Relaxed structures from a DFT study of interstitial As in YOF (R-3m)

They can include metastable forms and reference structures, such as a clean host or a free molecule. Learned potentials proposed many of the starting structures, and made any amorphous part.

A periodic cell (AsF22O22Y22, charge +3), relaxed in r2SCAN:
67
Lattice="7.5924 -6.5752 0 -7.5924 -2.1917 6.2998 -1.8981 -7.6711 -6.2998" pbc="T T T"
F 0.058 -8.788 -5.641
Y 1.945 -9.898 -4.68
Y 3.792 -13.146 -4.622
Y -1.857 -9.894 -4.626
O -1.907 -7.699 -4.109
O 3.796 -10.966 -4.046
O 1.855 -7.612 -3.987
O 0.126 -10.904 -3.922
O -1.901 -9.904 -2.368
O 5.697 -9.821 -2.406
O 2.125 -9.597 -2.369
O 3.687 -6.87 -2.367
O -5.654 -9.857 -2.281
O -3.798 -6.553 -2.314
O -0.238 -6.44 -2.323
O -0.027 -13.142 -2.248
As 2.139 -7.797 -2.212
Y -2.067 -7.764 -1.929
Y -0.01 -4.177 -1.948
Y -3.782 -10.979 -1.78
Y -0.02 -10.932 -1.691
Y 3.881 -10.945 -1.739
Y -5.691 -7.673 -1.716
Y 5.695 -7.718 -1.686
F 1.907 -11.93 -0.809
F -5.67 -12.117 -0.729
F -1.887 -12.001 -0.706
F -7.574 -8.761 -0.684
F -3.768 -8.783 -0.722
F 1.938 -5.36 -0.683
F 0.004 -2.23 -0.705
F 3.99 -8.905 -0.582
F -0.094 -8.83 -0.632
F -1.74 -5.35 -0.612
Y 0.295 -6.714 -0.257
F -1.835 -7.566 0.513
F -1.951 -14.257 0.591
F -5.636 -7.655 0.638
F 0.041 -10.967 0.688
F -3.839 -10.929 0.66
F 5.741 -7.647 0.68
F -3.786 -4.516 0.691
F 0.153 -4.465 0.686
F 3.813 -4.382 0.683
F 1.952 -7.67 0.79
Y -1.936 -12.039 1.646
Y -3.722 -8.752 1.601
Y 3.836 -8.761 1.719
Y -7.676 -8.722 1.668
Y -5.64 -5.495 1.667
Y -1.966 -5.447 1.789
Y 0.055 -8.954 1.883
Y 2.061 -5.381 1.902
O 0.027 -6.624 2.115
O -7.594 -6.547 2.17
O -1.87 -3.299 2.248
O 1.967 -9.9 2.3
O -1.904 -9.83 2.255
O -3.752 -6.683 2.332
O 3.842 -6.564 2.324
O -5.648 -5.463 3.929
O -1.876 -5.503 4.002
O 0.025 -8.798 4.051
Y -3.806 -6.583 4.55
Y -0.006 -6.604 4.548
Y -5.618 -3.281 4.573
F -2.008 -7.728 5.504

A periodic cell (AsF22O22Y22, charge +2, atomic moments summing to 0.8 μB), relaxed in r2SCAN:
67
Lattice="7.5924 -6.5752 0 -7.5924 -2.1917 6.2998 -1.8981 -7.6711 -6.2998" pbc="T T T"
F 0.045 -8.72 -5.588
Y 3.826 -13.18 -4.556
Y 1.855 -9.878 -4.564
Y -1.892 -9.871 -4.517
O 0.001 -10.971 -4.009
O 3.764 -10.967 -4.044
O -1.862 -7.695 -3.978
O 1.91 -7.669 -3.974
O 0.027 -13.158 -2.257
O 5.714 -9.957 -2.311
O 1.911 -9.88 -2.299
O -5.653 -9.834 -2.263
O -3.751 -6.58 -2.299
O 0.006 -6.614 -2.255
O -1.902 -9.888 -2.244
Y 3.8 -10.975 -1.78
Y -3.793 -10.973 -1.738
Y 0.006 -10.962 -1.74
Y -5.648 -7.658 -1.729
Y -1.911 -7.737 -1.695
Y 1.932 -7.726 -1.708
Y 5.675 -7.651 -1.681
Y -0.075 -4.679 -1.341
F -1.93 -12.082 -0.699
F 1.976 -12.059 -0.747
F 0.03 -8.77 -0.669
F 3.833 -8.785 -0.708
F -7.553 -8.744 -0.646
F -3.797 -8.741 -0.639
F -1.934 -5.577 -0.591
F 1.912 -5.471 -0.649
F 0.051 -2.274 -0.503
F -3.871 -10.965 0.646
F 0.04 -11.006 0.579
F -3.693 -4.371 0.634
F -1.829 -14.243 0.745
F -1.859 -7.721 0.745
F 1.936 -7.672 0.69
F 5.711 -7.671 0.692
F -5.711 -7.635 0.73
F 3.805 -4.411 0.686
F 0.005 -4.489 0.848
Y -5.433 -5.454 1.49
Y -2.092 -12.06 1.575
Y 0.035 -8.808 1.736
Y 3.854 -8.748 1.731
Y -7.573 -8.811 1.78
Y -3.791 -8.782 1.753
Y -1.849 -5.532 1.83
Y 1.948 -5.519 1.802
O -1.94 -9.919 2.291
O 2.02 -9.858 2.28
O -3.774 -6.577 2.317
O 0.04 -6.644 2.346
O 3.84 -6.579 2.32
O -7.567 -6.478 2.349
O -1.885 -3.313 2.32
As -7.43 -4.926 3.246
O -5.778 -5.472 3.93
O -3.773 -8.762 4.044
O 0.036 -8.799 4.063
O -1.894 -5.515 4.054
Y -3.765 -6.604 4.607
Y 0.032 -6.601 4.59
Y -5.59 -3.15 4.654
F -1.867 -7.677 5.636
F -3.866 -4.427 5.577

A periodic cell (AsF22O22Y22, charge +2, atomic moments summing to 0.8 μB), relaxed in r2SCAN:
67
Lattice="7.5924 -6.5752 0 -7.5924 -2.1917 6.2998 -1.8981 -7.6711 -6.2998" pbc="T T T"
F -0.052 -8.778 -5.63
Y 3.799 -13.153 -4.576
Y -1.898 -9.862 -4.599
Y 1.854 -9.874 -4.568
O 3.759 -10.964 -4.07
O -1.913 -7.688 -4.054
O -0.044 -10.974 -4.02
O 1.889 -7.696 -4.028
O -0.001 -6.594 -2.353
O -0.041 -13.176 -2.298
O 1.855 -9.895 -2.304
O 5.664 -9.881 -2.326
O -5.669 -9.816 -2.294
O -1.917 -9.845 -2.312
O -3.809 -6.579 -2.325
O 3.75 -6.63 -2.27
Y -0.029 -10.976 -1.755
Y 3.75 -10.958 -1.796
Y -1.893 -7.672 -1.821
Y -0.022 -4.392 -1.828
Y -5.706 -7.653 -1.743
Y 1.84 -7.735 -1.75
Y 5.701 -7.716 -1.741
Y -3.726 -10.777 -1.55
F -1.854 -5.524 -0.837
F -1.964 -12.07 -0.724
F 1.821 -12.079 -0.712
F -7.591 -8.768 -0.702
F -0.019 -8.777 -0.701
F 3.767 -8.775 -0.694
F -3.798 -8.707 -0.656
F 1.822 -5.553 -0.654
F -0.017 -2.216 -0.718
F -5.716 -12.046 -0.574
F -3.784 -4.475 0.491
F -1.924 -14.268 0.639
F -1.902 -7.725 0.627
F 0.015 -4.379 0.616
F -0.055 -10.973 0.659
F -3.783 -10.909 0.713
F -5.663 -7.66 0.714
F 1.877 -7.689 0.697
F 5.671 -7.723 0.695
F 3.746 -4.437 0.709
Y -1.662 -5.638 1.336
Y -5.826 -5.511 1.633
Y -1.947 -12.072 1.716
Y -7.6 -8.798 1.689
Y -0.005 -8.829 1.73
Y 3.741 -8.677 1.666
Y -3.816 -8.793 1.78
Y 1.894 -5.488 1.765
O 1.887 -9.899 2.24
O -7.638 -6.587 2.225
O -1.915 -9.866 2.303
O -0.007 -6.612 2.284
O 3.777 -6.568 2.274
O -1.912 -3.37 2.342
O -3.751 -6.564 2.375
As -3.338 -4.697 3.012
O 0.021 -8.793 4.003
O -5.724 -5.565 3.99
O -2.024 -5.437 4.025
Y 0.019 -6.629 4.572
Y -5.671 -3.326 4.555
Y -3.93 -6.789 4.765
F -1.93 -7.683 5.583

A periodic cell (AsF22O22Y22, charge +1), relaxed in r2SCAN:
67
Lattice="7.5924 -6.5752 0 -7.5924 -2.1917 6.2998 -1.8981 -7.6711 -6.2998" pbc="T T T"
F -0.006 -9.063 -5.846
Y 1.809 -9.916 -4.589
Y 3.808 -13.13 -4.536
O 1.993 -14.272 -3.973
O 0.034 -11.26 -4.002
O 3.755 -10.925 -4.011
O 1.822 -7.64 -4.028
O -1.762 -7.692 -3.923
As -0.409 -8.765 -3.108
O -5.627 -9.896 -2.289
O -1.737 -9.879 -2.321
O 5.657 -9.829 -2.346
O -3.765 -6.514 -2.281
O 0.023 -6.269 -2.342
O 0.046 -13.349 -2.232
O 1.809 -9.879 -2.232
Y 0.004 -4.239 -1.779
Y 0.082 -11.26 -1.699
Y -3.763 -10.988 -1.723
Y 3.776 -10.883 -1.747
Y -5.603 -7.738 -1.73
Y 1.818 -7.59 -1.692
Y 5.66 -7.646 -1.739
Y -1.909 -7.411 -1.477
F -5.577 -12.079 -0.695
F -1.868 -12.078 -0.694
F 1.934 -12.102 -0.667
F -3.707 -8.776 -0.743
F 3.834 -8.759 -0.697
F -0.107 -2.195 -0.729
F -7.538 -8.838 -0.598
F 1.937 -5.471 -0.647
F -1.924 -5.349 -0.634
F -0.021 -8.261 -0.38
F 0.011 -10.805 0.562
F 0.01 -4.466 0.623
F -1.896 -14.26 0.735
F -3.797 -10.911 0.689
F 2.056 -7.706 0.71
F 5.767 -7.677 0.741
F -5.62 -7.645 0.681
F -3.784 -4.359 0.699
F 3.864 -4.431 0.687
F -2.053 -7.588 0.773
Y 0.014 -2.415 1.519
Y -1.959 -11.98 1.719
Y 3.86 -8.775 1.729
Y -7.518 -8.497 1.686
Y 1.943 -5.637 1.721
Y -5.622 -5.395 1.74
Y -3.825 -8.759 1.785
Y 0.023 -8.783 1.784
Y -1.897 -5.506 1.804
O -7.572 -6.379 2.186
O -1.905 -9.82 2.298
O 1.935 -9.831 2.288
O 0.001 -6.608 2.314
O -1.843 -3.323 2.317
O -3.815 -6.546 2.35
O -3.835 -8.766 4.013
O -1.864 -5.503 4.038
O -5.668 -5.435 4.027
O 0.019 -8.792 4.051
Y -5.644 -3.264 4.545
Y -3.798 -6.57 4.603
Y -0.012 -6.647 4.584
F -1.884 -7.705 5.634

A periodic cell (AsF22O22Y22, atomic moments summing to 0.7 μB), relaxed in r2SCAN:
67
Lattice="7.5924 -6.5752 0 -7.5924 -2.1917 6.2998 -1.8981 -7.6711 -6.2998" pbc="T T T"
F 0.018 -8.891 -5.583
Y 3.779 -13.198 -4.551
Y -1.843 -9.918 -4.564
Y 1.917 -9.868 -4.586
O 0.054 -11.024 -3.992
O 3.812 -10.955 -4.021
O -1.876 -7.753 -4.009
O 1.89 -7.668 -4.046
O 0.013 -6.52 -2.381
O -1.829 -9.9 -2.298
O 5.774 -9.87 -2.341
O 1.952 -9.81 -2.342
O -3.76 -6.618 -2.325
O 0.061 -13.163 -2.168
Y -3.759 -10.998 -1.789
Y 3.877 -10.948 -1.797
Y -5.566 -7.809 -1.765
Y -1.85 -7.691 -1.768
Y 1.907 -7.641 -1.783
Y 0.034 -4.4 -1.776
Y 0.1 -10.849 -1.721
Y 5.711 -7.686 -1.722
F -3.704 -8.83 -0.765
F 0.068 -8.63 -0.804
F -5.675 -12.088 -0.716
F -2.14 -12.102 -0.691
F 2.211 -11.841 -0.705
F -7.443 -9.119 -0.748
F 3.844 -8.799 -0.718
F -1.869 -5.5 -0.726
F 1.912 -5.496 -0.666
F 0.029 -2.218 -0.706
As 0.043 -13.134 -0.034
F -0.312 -10.558 0.581
F -5.428 -7.727 0.646
F 0.04 -4.416 0.64
F -2.113 -14.466 0.708
F -3.82 -10.921 0.713
F -1.836 -7.687 0.682
F 1.932 -7.695 0.679
F 5.702 -7.689 0.691
F -3.656 -4.364 0.74
F 3.836 -4.426 0.679
Y -1.962 -11.958 1.715
Y -7.62 -8.868 1.661
Y -3.764 -8.781 1.75
Y 3.835 -8.803 1.688
Y -5.535 -5.478 1.676
Y -1.837 -5.496 1.72
Y 1.933 -5.498 1.735
Y 0.021 -8.73 1.754
O -7.566 -6.552 2.13
O 1.91 -9.906 2.233
O -3.725 -6.588 2.28
O 0.067 -6.551 2.326
O 3.778 -6.619 2.306
O -1.82 -3.316 2.273
O -1.923 -9.838 2.364
O -5.672 -5.558 3.948
O -3.738 -2.273 3.921
O -3.806 -8.773 4.002
O 0.023 -8.804 3.996
O -1.896 -5.533 3.97
Y -5.669 -3.378 4.498
Y -3.773 -6.605 4.552
Y -0.054 -6.649 4.601
F -1.933 -7.735 5.544

A periodic cell (AsF22O22Y22, atomic moments summing to 0.7 μB), relaxed in r2SCAN:
67
Lattice="7.5924 -6.5752 0 -7.5924 -2.1917 6.2998 -1.8981 -7.6711 -6.2998" pbc="T T T"
F -0.245 -8.721 -5.631
Y -1.873 -9.868 -4.604
Y 1.965 -9.948 -4.637
Y 3.811 -13.182 -4.545
O 0.054 -10.962 -4.078
O 3.818 -11.001 -3.988
O -1.896 -7.645 -3.991
O 0.036 -13.106 -2.364
O -1.796 -9.863 -2.375
O 1.944 -9.824 -2.35
O 0.062 -6.587 -2.354
O 5.712 -9.867 -2.32
O -3.783 -6.578 -2.27
O -5.637 -9.904 -2.21
Y -3.587 -10.987 -1.758
Y 3.826 -10.953 -1.759
Y 0.066 -10.936 -1.803
Y 1.919 -7.682 -1.788
Y 5.701 -7.679 -1.767
Y -1.832 -7.647 -1.771
Y 0.013 -4.417 -1.78
Y -5.712 -7.566 -1.72
F -0.213 -15.162 -0.752
F -1.763 -12.073 -0.768
F 1.908 -11.95 -0.766
F -3.462 -8.776 -0.704
F 0.027 -8.761 -0.713
F 3.821 -8.778 -0.67
F -1.859 -5.478 -0.72
F 1.917 -5.464 -0.731
F -0.024 -2.258 -0.749
As -5.638 -9.916 -0.216
F 1.917 -7.651 0.633
F -1.975 -14.224 0.693
F -3.524 -11.131 0.697
F 0.051 -10.933 0.694
F 5.737 -7.667 0.653
F -1.809 -7.611 0.704
F -5.556 -7.367 0.688
F 3.876 -4.571 0.75
F -3.764 -4.398 0.673
F 0.021 -4.395 0.669
Y -1.838 -12.076 1.742
Y 3.831 -8.764 1.702
Y -7.625 -8.738 1.666
Y -3.699 -8.716 1.7
Y 0.028 -8.747 1.71
Y -1.872 -5.461 1.721
Y 1.933 -5.492 1.702
Y -5.671 -5.429 1.699
O -5.661 -9.872 2.16
O -7.582 -6.603 2.243
O -1.855 -9.837 2.273
O 1.955 -9.801 2.293
O 3.815 -6.654 2.326
O -3.718 -6.564 2.307
O 0.016 -6.558 2.295
O -1.878 -3.27 2.283
O -5.757 -5.516 3.873
O -3.799 -8.82 3.955
O -0.008 -8.795 3.973
O -1.92 -5.439 4.036
Y -3.8 -6.636 4.527
Y -0.02 -6.563 4.524
Y -5.812 -3.404 4.532
F -1.895 -7.69 5.532
F -4.272 -4.867 5.733

A periodic cell (AsF22O22Y22, charge -1), relaxed in r2SCAN:
67
Lattice="7.5924 -6.5752 0 -7.5924 -2.1917 6.2998 -1.8981 -7.6711 -6.2998" pbc="T T T"
F -0.012 -8.813 -5.625
F 1.984 -11.88 -5.544
Y 3.779 -13.137 -4.582
Y -1.917 -9.826 -4.634
Y 1.892 -9.816 -4.534
O -1.901 -7.637 -4.054
O 3.788 -10.938 -3.989
O 1.849 -7.629 -4.042
O 0.074 -10.918 -3.913
O -2.004 -9.927 -2.468
O 5.692 -9.734 -2.507
O -0.04 -13.207 -2.33
O -3.784 -6.572 -2.316
O 1.862 -9.783 -2.24
O -0.042 -6.619 -2.246
Y -3.829 -11.021 -1.841
Y 3.747 -10.905 -1.763
Y -1.99 -7.813 -1.757
Y -5.713 -7.694 -1.794
Y -0.023 -11.015 -1.745
Y 2.018 -7.638 -1.719
Y -0.136 -4.285 -1.725
F 1.87 -12.086 -0.84
F -5.699 -12.035 -0.752
F -1.929 -12.027 -0.755
F -3.918 -8.955 -0.839
F 3.991 -8.755 -0.805
F -0.113 -2.013 -0.812
F -7.591 -8.81 -0.682
F -0.654 -9.279 -0.521
F -2.043 -4.597 -0.49
F 2.765 -5.909 -0.395
As -0.029 -6.577 -0.05
F -2.808 -7.253 0.314
F 2.016 -8.473 0.461
F 0.604 -3.895 0.451
F -1.938 -14.218 0.602
F -5.715 -7.653 0.624
F 0.076 -11.159 0.725
F -3.833 -10.988 0.673
F -4.046 -4.413 0.728
F 5.682 -7.66 0.752
Y -1.918 -12.04 1.641
Y 0.092 -8.878 1.648
Y -3.863 -8.755 1.631
Y -2.066 -5.521 1.639
Y -7.626 -8.771 1.72
Y 3.811 -8.832 1.692
Y 1.951 -5.361 1.675
Y -5.745 -5.558 1.821
O -1.887 -9.757 2.094
O -0.006 -6.548 2.15
O 3.76 -6.585 2.245
O -1.905 -3.38 2.174
O -7.649 -6.659 2.301
O 1.853 -10.007 2.424
O -3.882 -6.565 2.4
O -3.752 -8.792 3.822
O 0.012 -8.696 3.919
O -3.831 -2.224 3.913
O -1.889 -5.535 3.961
O -5.747 -5.602 4.129
Y -1.891 -9.802 4.404
Y -0.01 -6.585 4.498
Y -3.769 -6.6 4.589
Y -5.714 -3.315 4.577
F -1.918 -7.704 5.598

A periodic cell (AsF22O22Y22, charge -3), relaxed in r2SCAN:
67
Lattice="7.5924 -6.5752 0 -7.5924 -2.1917 6.2998 -1.8981 -7.6711 -6.2998" pbc="T T T"
F 0.061 -9.44 -5.755
Y 3.454 -12.914 -4.676
As -1.871 -7.509 -4.595
Y 1.813 -9.846 -4.463
O 1.888 -7.681 -3.999
O -0.054 -11.15 -3.845
O 3.629 -10.889 -3.788
O -1.921 -9.824 -2.372
O -5.628 -9.878 -2.335
O 3.712 -6.695 -2.334
O -0.045 -13.304 -2.213
O 5.637 -9.973 -2.22
O 1.756 -9.848 -2.226
O -3.883 -6.598 -2.223
O 0.029 -6.529 -2.222
Y -1.927 -7.66 -1.811
Y -3.772 -11 -1.708
Y -0.044 -11.026 -1.652
Y -5.709 -7.723 -1.712
Y 1.842 -7.7 -1.684
Y 3.742 -10.988 -1.648
Y 5.677 -7.665 -1.624
Y -0.004 -4.375 -1.646
F -5.536 -12.04 -0.738
F 1.852 -12.037 -0.658
F -3.774 -8.842 -0.662
F 3.62 -8.842 -0.681
F -0.031 -2.3 -0.731
F -1.904 -11.613 -0.579
F -0.105 -8.775 -0.644
F -1.942 -5.56 -0.612
F 1.926 -5.589 -0.594
F -7.164 -9.108 -0.465
F -0.725 -13.619 0.286
F -3.146 -13.463 0.32
F -2.015 -1.659 0.573
F 1.83 -7.781 0.745
F -5.483 -7.543 0.694
F -0.009 -4.544 0.713
F 3.553 -4.241 0.694
F -3.856 -10.955 0.833
F 0.103 -10.939 0.779
F -1.924 -7.75 0.761
F -3.805 -4.437 0.752
Y -0.014 -2.461 1.729
Y -1.936 -12.15 1.764
Y 0.004 -8.85 1.829
Y -3.733 -8.848 1.777
Y 3.812 -8.831 1.771
Y -7.271 -8.453 1.787
Y -1.896 -5.615 1.821
Y 1.796 -5.614 1.857
Y -5.624 -5.445 1.862
O 3.721 -6.623 2.26
O -1.868 -9.94 2.351
O 1.937 -9.899 2.379
O -0.046 -6.701 2.366
O -3.758 -6.635 2.386
O -1.913 -3.463 2.366
O -7.502 -6.399 2.498
O -1.82 -5.54 4.041
O 0.078 -8.847 4.095
O -5.613 -5.53 4.116
Y -3.693 -6.694 4.659
Y -5.628 -3.365 4.663
Y -0.138 -6.744 4.866
O -2.088 -7.883 5.633

A periodic cell (AsF22O22Y22, charge -1), relaxed in r2SCAN:
67
Lattice="7.5924 -6.5752 0 -7.5924 -2.1917 6.2998 -1.8981 -7.6711 -6.2998" pbc="T T T"
F -0.879 -8.331 -5.984
Y -1.917 -9.846 -4.659
Y 2.037 -9.977 -4.643
Y 3.794 -13.228 -4.466
O 0.056 -10.85 -4.194
O 3.804 -11.101 -3.862
O -1.935 -7.657 -3.888
O 0.048 -13.022 -2.494
O -1.805 -9.884 -2.465
O 5.705 -9.892 -2.375
O 1.96 -9.793 -2.37
O 0.057 -6.628 -2.324
O -5.687 -9.91 -2.231
O -3.803 -6.696 -2.157
Y 0.056 -10.897 -1.887
Y 1.933 -7.681 -1.788
Y 5.718 -7.693 -1.786
Y 0.011 -4.443 -1.831
Y 3.822 -10.986 -1.709
Y -3.624 -10.926 -1.711
Y -1.823 -7.694 -1.7
Y -5.783 -7.575 -1.713
F -1.653 -12.038 -0.8
F 1.832 -11.873 -0.796
F -0.078 -2.382 -0.819
F 0.026 -8.802 -0.69
F 3.84 -8.807 -0.669
F -1.857 -5.458 -0.74
F 1.917 -5.448 -0.744
F -0.103 -14.49 -0.496
F -2.901 -9.18 -0.393
As -5.674 -9.878 -0.036
F -3.638 -11.802 0.449
F -5.07 -7.19 0.473
F 1.9 -7.639 0.613
F 5.719 -7.647 0.633
F -2.102 -14.273 0.733
F 3.922 -4.582 0.743
F -3.763 -4.427 0.688
F 0.011 -4.418 0.685
F 0.031 -10.945 0.766
F -1.766 -7.496 0.766
Y -1.842 -12.119 1.703
Y -7.708 -8.808 1.65
Y 0.025 -8.753 1.729
Y 3.811 -8.771 1.73
Y -3.704 -8.645 1.687
Y 1.923 -5.464 1.654
Y -5.671 -5.437 1.675
Y -1.858 -5.43 1.776
O -1.9 -9.873 2.248
O -5.654 -9.837 2.167
O -7.558 -6.666 2.182
O 1.941 -9.821 2.257
O 3.786 -6.661 2.314
O 0.037 -6.554 2.324
O -1.898 -3.243 2.267
O -3.681 -6.531 2.396
O -5.76 -5.538 3.839
O -3.793 -8.818 3.983
O 0.049 -8.768 3.991
O -1.89 -5.398 4.066
Y -0.008 -6.523 4.548
Y -3.775 -6.626 4.565
Y -5.745 -3.425 4.556
F -1.883 -7.698 5.468
F -4.432 -4.904 5.8

A periodic cell (AsF22O22Y22, charge +5), relaxed in r2SCAN:
67
Lattice="7.5924 -6.5752 0 -7.5924 -2.1917 6.2998 -1.8981 -7.6711 -6.2998" pbc="T T T"
F 0.032 -8.774 -5.649
Y 1.932 -9.942 -4.772
Y 3.809 -13.13 -4.581
Y -1.88 -9.874 -4.606
O 1.936 -14.204 -3.98
O 3.737 -10.925 -3.977
O -1.807 -7.616 -4.018
O 0.115 -10.895 -3.933
As 2.041 -7.734 -2.547
O -1.918 -9.908 -2.372
O 5.725 -9.802 -2.391
O -5.663 -9.813 -2.268
O 1.974 -9.401 -2.282
O 0.558 -6.93 -2.266
O -3.803 -6.561 -2.305
O -0.039 -13.126 -2.25
O 3.438 -6.85 -2.205
Y -2.095 -7.808 -1.888
Y 0.062 -4.086 -1.895
Y -3.804 -10.965 -1.745
Y -0.083 -10.941 -1.655
Y 3.887 -10.936 -1.733
Y -5.694 -7.64 -1.728
Y 5.681 -7.723 -1.635
F -1.457 -5.661 -1.264
F 1.889 -11.814 -0.858
F -5.69 -12.099 -0.726
F -1.878 -12.018 -0.695
F -3.761 -8.789 -0.733
F -7.592 -8.729 -0.713
F 0.004 -2.213 -0.671
F 1.792 -5.233 -0.572
F 4.056 -8.975 -0.538
F -0.255 -8.806 -0.481
Y 0.187 -6.676 -0.056
F -1.975 -7.34 0.499
F -1.978 -14.247 0.614
F -3.773 -10.969 0.64
F -5.629 -7.59 0.598
F 1.977 -7.638 0.635
F -3.653 -4.754 0.564
F 5.791 -7.595 0.74
F -0.166 -4.51 0.655
F 3.835 -4.399 0.684
F 0.015 -11.033 0.775
Y -7.651 -8.718 1.509
Y -3.654 -8.692 1.504
Y -1.947 -12.042 1.681
Y 3.844 -8.704 1.72
Y -5.616 -5.507 1.662
Y 0.075 -9.017 1.925
Y -1.999 -5.427 1.921
Y 2.077 -5.373 1.911
O -5.61 -9.832 2.043
O 0.032 -6.669 2.159
O 2.024 -9.901 2.251
O -1.961 -9.777 2.327
O -7.588 -6.663 2.265
O -1.915 -3.277 2.288
O -3.783 -6.724 2.422
O -5.632 -5.411 3.915
O 0.033 -8.832 4.074
O -1.901 -5.501 4.065
Y -3.851 -6.571 4.612
Y -0.018 -6.609 4.562
Y -5.59 -3.254 4.567
F -2.046 -7.755 5.471

A periodic cell (AsF22O22Y22, charge -2, atomic moments summing to 0.6 μB), relaxed in r2SCAN:
67
Lattice="7.5924 -6.5752 0 -7.5924 -2.1917 6.2998 -1.8981 -7.6711 -6.2998" pbc="T T T"
F 0.035 -9.356 -5.723
Y 3.402 -12.88 -4.683
As -1.897 -7.504 -4.584
Y 1.811 -9.831 -4.473
O 1.896 -7.667 -3.993
O -0.052 -11.151 -3.85
O 3.618 -10.885 -3.792
O -1.914 -9.781 -2.383
O -5.624 -9.873 -2.331
O 3.724 -6.693 -2.307
O -3.83 -6.622 -2.256
O -0.058 -6.582 -2.286
O -0.049 -13.302 -2.219
O 5.648 -9.972 -2.235
O 1.76 -9.84 -2.231
Y -3.782 -11.002 -1.698
Y -0.024 -11.029 -1.653
Y 3.754 -10.982 -1.654
Y -5.706 -7.72 -1.727
Y 1.833 -7.705 -1.689
Y -0.008 -4.391 -1.66
Y -1.944 -7.692 -1.65
Y 5.683 -7.677 -1.626
F -5.547 -12.026 -0.71
F 1.875 -12.049 -0.694
F 3.638 -8.842 -0.679
F -0.02 -2.314 -0.715
F -1.897 -11.594 -0.599
F -3.779 -8.85 -0.647
F -0.089 -8.782 -0.615
F 1.86 -5.607 -0.634
F -1.939 -5.546 -0.6
F -7.206 -9.101 -0.471
F -0.749 -13.631 0.282
F -3.155 -13.443 0.308
F -1.979 -1.633 0.593
F 1.839 -7.777 0.748
F -1.932 -7.745 0.717
F -5.473 -7.54 0.674
F -0.014 -4.554 0.72
F 3.51 -4.248 0.665
F -3.847 -10.952 0.841
F 0.115 -10.958 0.779
F -3.801 -4.437 0.753
Y -1.931 -12.142 1.749
Y -7.239 -8.439 1.749
Y -0.011 -2.495 1.737
Y -3.728 -8.854 1.798
Y 0.029 -8.864 1.847
Y 3.821 -8.825 1.767
Y -1.909 -5.608 1.825
Y 1.784 -5.626 1.854
Y -5.61 -5.446 1.862
O -1.856 -9.929 2.348
O 3.716 -6.614 2.263
O 1.952 -9.901 2.381
O -3.755 -6.652 2.384
O -0.064 -6.709 2.372
O -1.906 -3.463 2.375
O -7.486 -6.417 2.49
O -1.845 -5.539 4.043
O 0.089 -8.851 4.116
O -5.6 -5.54 4.117
Y -3.692 -6.706 4.658
Y -5.613 -3.374 4.654
Y -0.137 -6.718 4.825
O -2.037 -7.899 5.68

A periodic cell (AsF22O22Y22, charge +4, atomic moments summing to 0.8 μB), relaxed in r2SCAN:
67
Lattice="7.5924 -6.5752 0 -7.5924 -2.1917 6.2998 -1.8981 -7.6711 -6.2998" pbc="T T T"
F 0.031 -8.783 -5.662
Y 1.929 -9.901 -4.725
Y 3.799 -13.132 -4.603
Y -1.87 -9.873 -4.615
O -1.863 -7.637 -4.067
O 1.952 -14.217 -3.975
O 3.751 -10.937 -4.014
O 0.114 -10.89 -3.926
O -1.91 -9.876 -2.363
O 5.712 -9.851 -2.385
O 2.025 -9.494 -2.357
As 2.025 -7.716 -2.356
O -5.659 -9.839 -2.274
O 3.567 -6.819 -2.332
O 0.159 -6.667 -2.344
O -3.779 -6.541 -2.304
O -0.028 -13.131 -2.24
Y -2.042 -7.754 -1.908
Y 0.035 -4.188 -1.937
Y -3.79 -10.969 -1.771
Y -0.052 -10.93 -1.677
Y 3.85 -10.919 -1.744
Y -5.68 -7.657 -1.729
Y 5.677 -7.735 -1.66
F 1.893 -11.864 -0.826
F -1.615 -5.541 -0.823
F -5.68 -12.11 -0.734
F -1.892 -11.999 -0.709
F -7.583 -8.751 -0.71
F -3.751 -8.761 -0.728
F -0.007 -2.263 -0.697
F 4.018 -8.925 -0.566
F -0.105 -8.82 -0.571
F 1.878 -5.324 -0.631
Y 0.272 -6.712 -0.12
F -1.975 -14.243 0.588
F -3.819 -10.934 0.642
F -5.639 -7.619 0.606
F -1.851 -7.559 0.571
F -3.72 -4.595 0.631
F 0.006 -10.997 0.731
F 1.987 -7.657 0.744
F 5.771 -7.622 0.709
F 0.05 -4.494 0.731
F 3.818 -4.38 0.678
Y -7.661 -8.721 1.56
Y -3.699 -8.728 1.565
Y -1.952 -12.048 1.666
Y 3.841 -8.738 1.724
Y -5.633 -5.5 1.656
Y -1.974 -5.436 1.834
Y 0.041 -9 1.917
Y 2.08 -5.359 1.922
O 0.042 -6.658 2.145
O -5.699 -9.802 2.187
O -7.607 -6.604 2.202
O 1.987 -9.906 2.275
O -1.947 -9.832 2.313
O -3.764 -6.682 2.345
O -1.883 -3.288 2.26
O -5.651 -5.459 3.918
O -1.884 -5.501 4.009
O 0.022 -8.828 4.07
Y -0.013 -6.609 4.545
Y -3.817 -6.583 4.561
Y -5.612 -3.282 4.559
F -2.026 -7.744 5.484
